YScIn2N4 (P-1)

YScIn2N4 was built from YScIn2N4 (C2/m; itself made from ScN by substitution) by rearranging the Sc and In atoms into a pattern of space group P-1.

PBE: plane-wave DFT (VASP), gave the structure
mBJ: DFT with a model potential (VASP), at the PBE geometry
SevenNet-l3i5: machine-learned potential, relaxed for itself

Computing times, on virtual CPUs of a shared server
Method | k-points | One run
PBE (VASP) | 5×5×4 | 4 min on 6 CPUs
mBJ (VASP) | 5×5×4 | 4.5 min on 8 CPUs
SevenNet-l3i5 | n/a | 1.4 s on 1 CPU
One run is the wall time to compute the 16-atom cell from scratch, at fixed geometry with those k-points, plus any analysis of its bands, orbitals and charges, which differs between methods.

Property | Method and value
Band gap (eV) | PBE gives 0.84, mBJ gives 1.87
Formation energy (eV/atom) | PBE gives −0.725, SevenNet-l3i5 gives −0.769
Volume per atom (Å³) | PBE gives 13.12, SevenNet-l3i5 gives 13.13
Bulk modulus (GPa) | SevenNet-l3i5 gives 164
Harmonic-mean electron mass (m_e) | PBE gives 0.134, mBJ gives 0.211
Harmonic-mean hole mass (m_e) | mBJ gives 0.67

In PBE the gap is indirect; the valence edge is mainly N p; the conduction edge is mainly In s and N s. Local-orbital LDA in the program CP2K disagrees on the formation energy, giving −1.120 eV/atom.

At 0 K, SevenNet-l3i5 finds no imaginary vibration at the zone centre. In PBE another ordering, of space group C2/m, lies 9 meV/atom lower.

The crystal is triclinic (P-1). Its primitive cell in POSCAR format:
YScIn2N4
1.0
-5.5478 1.6897 -0.0155
-0.0212 6.6906 -0.0054
0.9822 3.3468 -5.6611
N In Y Sc
8 4 2 2
Direct
0.7383 0.5157 0.1149
0.7419 0.9954 0.1276
0.2581 0.5046 0.8724
0.2617 0.9843 0.8851
0.7404 0.5133 0.6171
0.7453 0.0044 0.6176
0.2547 0.4956 0.3824
0.2596 0.9867 0.3829
0 0.25 0.5
0 0.75 0.5
0.5065 0.2492 0.2503
0.4935 0.2508 0.7497
0 0.25 0
0 0.75 0
0.5057 0.7457 0.2555
0.4943 0.7543 0.7445